Relaxed structures: Ti3S2SeTe3

In Ti3S2SeTe3, a fraction x of the Ti atoms was replaced by Sn. Every composition used one cell of 9 atoms with 3 of these sites, and the atoms and the lattice relaxed.

Ti2SnS2SeTe3 (P1), relaxed in rev-vdW-DF2 (VASP):
9
Lattice="3.3348 1.9081 6.4567 -3.1854 1.8659 6.3932 0.0384 -3.7273 6.411" pbc="T T T"
S -0.063 -0.089 1.462
Ti -2.18 -0.013 6.719
Ti 1.2 1.948 6.758
Se -0.008 0.103 8.017
Te 1.945 0.051 11.137
Te -0.757 2.236 11.112
Te -0.744 -2.227 11.153
Sn -2.043 0.011 12.767
S 0.216 0.034 14.312

TiSn2S2SeTe3 (P1), relaxed in rev-vdW-DF2 (VASP):
9
Lattice="3.3385 1.8846 6.4376 -3.3199 1.8779 6.4304 0.0037 -3.9266 6.4813" pbc="T T T"
S -0.09 -0.049 1.493
Sn 1.123 -2.009 6.635
Ti 1.151 1.935 6.888
Se -0.005 0.067 8.093
Te -1.366 2.066 11.146
Te -0.772 -1.992 11.185
Te 2.158 -0.446 11.154
Sn 1.108 1.817 12.843
S 0.121 -0.16 14.396

Sn3S2SeTe3 (R3), relaxed in r2SCAN+D3(BJ) (VASP):
{"group": "R3", "cell": {"a": 6.789, "c": 19.079}, "sites": [["S", "3a", 0, 0, 0.2535], ["S", "3a", 0, 0, 0.92], ["Se", "3a", 0, 0, 0.5792], ["Sn", "9b", 0.005, 0.6714, 0.9942], ["Te", "9b", 0.0011, 0.332, 0.7549]]}

Sn3S2SeTe3 (R3), relaxed in rev-vdW-DF2 (VASP):
{"group": "R3", "cell": {"a": 6.787, "c": 18.828}, "sites": [["S", "3a", 0, 0, 0.0839], ["S", "3a", 0, 0, 0.7505], ["Se", "3a", 0, 0, 0.4255], ["Sn", "9b", 0.0005, 0.6614, 0.3402], ["Te", "9b", 0.0034, 0.3344, 0.9065]]}
